Relaxed structures: WSeS

In WSeS, one Se atom in 8 (site 1 of 2) was replaced by P or Bi. All runs used one cell of 24 atoms, in which the atoms and the lattice relaxed.

WSeS (P-1), relaxed in PBE+D3(BJ):
{"group": "P-1", "cell": {"a": 3.216, "b": 5.557, "c": 12.919, "alpha": 101.26, "beta": 97.15, "gamma": 90.0}, "sites": [["S", "2i", 0.0638, 0.7363, 0.6276], ["S", "2i", 0.3142, 0.6522, 0.1285], ["Se", "2i", 0.1933, 0.8541, 0.8866], ["Se", "2i", 0.4442, 0.7693, 0.3885], ["W", "2i", 0.1247, 0.4582, 0.7493], ["W", "2i", 0.3753, 0.0407, 0.2507]]}

P substituting for Se (site 1 of 2) in WSeS (P-1), 1 in 8, relaxed in PBE+D3(BJ):
24
Lattice="3.2194 5.5662 -0.0389 3.2194 -5.5663 0.0389 -1.6096 -2.6921 -12.3007" pbc="T T T"
Se 1.594 -4.56 -10.962
Se 1.625 1.006 -11
S 0.001 -1.79 -10.793
S 3.219 -1.781 -10.785
W 3.219 -3.627 -9.251
W 1.607 -0.845 -9.269
W 1.612 -6.411 -9.231
W 0 -3.622 -9.238
S 1.613 -4.549 -7.711
S 1.607 1.018 -7.75
Se 3.22 -1.753 -7.533
Se -0.001 -1.749 -7.526
Se 3.224 1.836 -4.771
Se 3.214 -3.73 -4.732
S 1.61 -0.929 -4.58
S 4.829 -0.917 -4.544
W 3.239 3.723 -3.058
W 3.199 -1.843 -3.019
W 1.61 0.913 -3.031
W 4.829 0.942 -3.036
S 3.224 -3.692 -1.487
S 3.215 1.875 -1.526
P 1.609 -0.913 -1.448
Se 4.829 -0.908 -1.325

Bi substituting for Se (site 1 of 2) in WSeS (P-1), 1 in 8, spin-polarized, relaxed in PBE+D3(BJ):
24
Lattice="3.2162 5.5642 -0.0913 3.2164 -5.5642 0.0916 -1.6087 -2.5778 -12.8493" pbc="T T T"
Se 1.598 1.014 -11.34
Se 1.619 -4.55 -11.249
S 3.216 -1.757 -11.102
S 0 -1.746 -11.084
W 1.613 -0.807 -9.573
W 1.604 -6.371 -9.483
W 0 -3.586 -9.542
W 3.216 -3.582 -9.533
S 1.611 1.075 -8.082
S 1.606 -4.489 -7.992
Se 0 -1.702 -7.832
Se 3.216 -1.699 -7.826
Se 3.218 1.904 -5.1
Se 3.213 -3.661 -5.009
S 1.608 -0.873 -4.853
S 4.824 -0.869 -4.845
W 1.607 0.997 -3.363
W 3.232 3.791 -3.41
W 3.199 -1.774 -3.319
W 4.824 1.007 -3.345
S 3.22 1.958 -1.841
S 3.211 -3.607 -1.75
Se 4.824 -0.812 -1.585
Bi 1.608 -0.795 -1.129
